Magnetic moments of Sc3Mn2Cu4Si6 (Immm)

The starting structure is that of Sc5Pd4Si6 (Immm), with the Sc on one of its sites replaced by Mn, and Pd replaced by Cu.

Method
VASP relaxed the atoms and the lattice in PBE, with PBE PAW potentials (Si, Sc_sv, Mn_pv, Cu), a 520 eV cutoff, Gaussian smearing of 0.1 eV and 7×7×7 k-points along the computed cell's own vectors. The spins are collinear and spin–orbit coupling is left out, so no moment has an orbital part. An atom's moment is the part within a sphere round it, so the atoms' moments needn't add up to the cell's. In a test, such moments on V to Ni lay typically 0.2 to 0.4 μB from measured ordered moments. In a test, a search of spin orders like the one below ended with antiparallel spins for three in four known antiferromagnets, and with parallel ones for seven in eight ferromagnets.

Computing times, on virtual CPUs of a shared server
Method | k-points | Work | Runs | Total CPU time
PBE (VASP) | 7×7×7 | 1 cell of 15 atoms, relaxed | 8 | 5.1 h
A total includes any relaxation, mostly from another method's geometry, and further runs for band edges, spin states, other properties or references, whose cells and meshes can differ.

The PBE formation energy is against the pure elements, each relaxed by the same method, and has no fitted corrections. In a test on known compounds, such values lay typically 0.05 eV per atom from measured enthalpies, and over 0.18 in one case of ten. It doesn't show whether the crystal is stable against other compounds.

Structure
The crystal is orthorhombic (Immm). Its 15-atom cell in fractional coordinates:
a, b, c = 3.754, 8.047, 8.047 Å; α, β, γ = 79.38°, 76.51°, 103.49°
Si 0.379 0.7286 0.9706
Si 0.621 0.9706 0.7286
Si 0.621 0.2714 0.0294
Si 0.379 0.0294 0.2714
Si 0.5 0.4019 0.4019
Si 0.5 0.5981 0.5981
Sc 0 0 0
Sc 0.1737 0.6737 0.3263
Sc 0.8263 0.3263 0.6737
Mn 0 0.2671 0.2671
Mn 0 0.7329 0.7329
Cu 0.2703 0.4441 0.9034
Cu 0.7297 0.9034 0.4441
Cu 0.7297 0.5559 0.0966
Cu 0.2703 0.0966 0.5559

Spin moments in μB, in the same order of atoms:
PBE: 0.04 0.04 −0.04 −0.04 −0.02 0.02 0.00 0.00 0.00 2.93 −2.93 −0.01 −0.01 0.01 0.01

Results
Net spin moment of the 15-atom cell: PBE gives 0.00 μB
Formation energy: PBE gives −0.411 eV/atom
Volume: PBE gives 14.83 Å³ per atom

In PBE the state given has antiparallel spins that cancel, and no gap or one of under 0.1 eV. Its spins started with sizes of 4 μB on Mn. The crystal was first relaxed from a start with parallel spins, and one other pattern of signs was then tried at that geometry. That lay 37 meV per atom of Mn below the first state, so it was relaxed in its turn and is the one given. The first had parallel spins, with a net moment of 6.57 μB for this cell. An order that wasn't tried may lie lower. The relaxation kept the symmetry of the atoms and their starting spins. Any distortions of under 0.02 Å were then averaged out.